Relaxed structures: YScInN3

The outermost plane of Y on both faces of a (110) film of YScInN3 was replaced by Al, Ga or La. The film has 24 atoms in its cell. They relaxed, at the in-plane lattice that an earlier step gave it.

A (110) film of YScInN3, about 10 Å thick, relaxed in PBE (VASP):
24
Lattice="7.4736 0.0006 0 -1.4979 4.4878 0 0 0 20.0944" pbc="T T F"
Y 3.714 3.734 6.448
N 0.059 0.02 6.533
N 4.314 1.44 6.52
In -0.663 2.273 6.56
Sc 2.225 0.743 6.716
N 1.473 2.986 6.676
N 3.638 3.708 8.809
In 0.044 0.015 8.852
N 2.257 0.753 8.876
Y 4.535 1.514 8.858
N -0.683 2.266 8.912
Sc 1.491 2.992 8.892
N 0.066 0.022 11.182
Sc 2.24 0.748 11.203
In -0.705 2.259 11.243
N 1.508 2.997 11.218
Y 3.786 3.757 11.237
N 4.387 1.464 11.285
N 2.222 0.742 13.418
Sc 1.476 2.986 13.379
In 0.086 0.029 13.534
Y 4.463 1.49 13.646
N -0.69 2.264 13.562
N 3.565 3.684 13.575

A (110) film of YScInN3, about 10 Å thick, with Al for the outermost Y, relaxed in PBE (VASP):
24
Lattice="7.4736 0.0006 0 -1.4979 4.4878 0 0 0 20.2035" pbc="T T F"
In 6.552 2.187 6.551
N 5.544 4.344 6.623
Sc 2.507 0.837 6.677
N 4.418 1.475 6.669
N 1.76 3.081 6.727
Al 3.649 3.712 6.929
N 2.276 0.76 8.829
In 0.106 0.035 8.856
N -0.644 2.279 8.928
Sc 1.475 2.986 8.855
N 3.653 3.713 8.896
Y 4.556 1.521 8.976
Y 3.807 3.765 11.227
N 0.105 0.035 11.276
Sc 2.224 0.742 11.348
N 4.402 1.469 11.307
In -0.643 2.279 11.347
N 1.527 3.003 11.374
Al 4.398 1.468 13.275
N 2.509 0.837 13.476
Sc 1.758 3.081 13.527
N 3.67 3.719 13.535
N 6.293 2.1 13.58
In 5.803 4.431 13.653

A (110) film of YScInN3, about 10 Å thick, with Ga for the outermost Y, relaxed in PBE (VASP):
24
Lattice="7.4736 0.0006 0 -1.4979 4.4878 0 0 0 20.2035" pbc="T T F"
In 6.609 2.206 6.548
N 4.422 1.476 6.626
N 5.613 4.367 6.626
Sc 2.489 0.831 6.67
N 1.629 3.038 6.712
Ga 3.652 3.713 6.866
N 2.284 0.762 8.822
In 0.109 0.036 8.869
N -0.639 2.281 8.941
Sc 1.484 2.989 8.869
N 3.64 3.709 8.932
Y 4.562 1.523 8.951
N 0.11 0.037 11.263
Sc 2.233 0.745 11.334
N 4.389 1.465 11.271
In -0.64 2.28 11.335
Y 3.813 3.767 11.253
N 1.535 3.006 11.382
Ga 4.401 1.469 13.338
N 2.378 0.794 13.492
Sc 1.74 3.075 13.534
N 6.361 2.123 13.577
N 3.673 3.72 13.577
In 5.86 4.45 13.656

A (110) film of YScInN3, about 10 Å thick, with La for the outermost Y, relaxed in PBE (VASP):
24
Lattice="7.4736 0.0006 0 -1.4979 4.4878 0 0 0 20.2035" pbc="T T F"
La 3.731 3.739 6.174
N 4.258 1.421 6.547
N 0.105 0.035 6.579
In -0.623 2.286 6.651
N 1.456 2.98 6.72
Sc 2.196 0.733 6.808
In 0.007 0.002 8.92
N 2.248 0.75 8.943
Y 4.535 1.514 8.885
N 3.643 3.71 8.889
N -0.685 2.265 8.955
Sc 1.535 3.006 8.954
N 0.064 0.021 11.248
Sc 2.284 0.762 11.249
N 4.392 1.466 11.314
In -0.742 2.246 11.284
N 1.5 2.994 11.26
Y 3.786 3.758 11.319
Sc 1.447 2.977 13.396
N 2.205 0.736 13.483
In 0.126 0.042 13.553
N -0.644 2.279 13.624
N 3.509 3.665 13.656
La 4.48 1.495 14.029
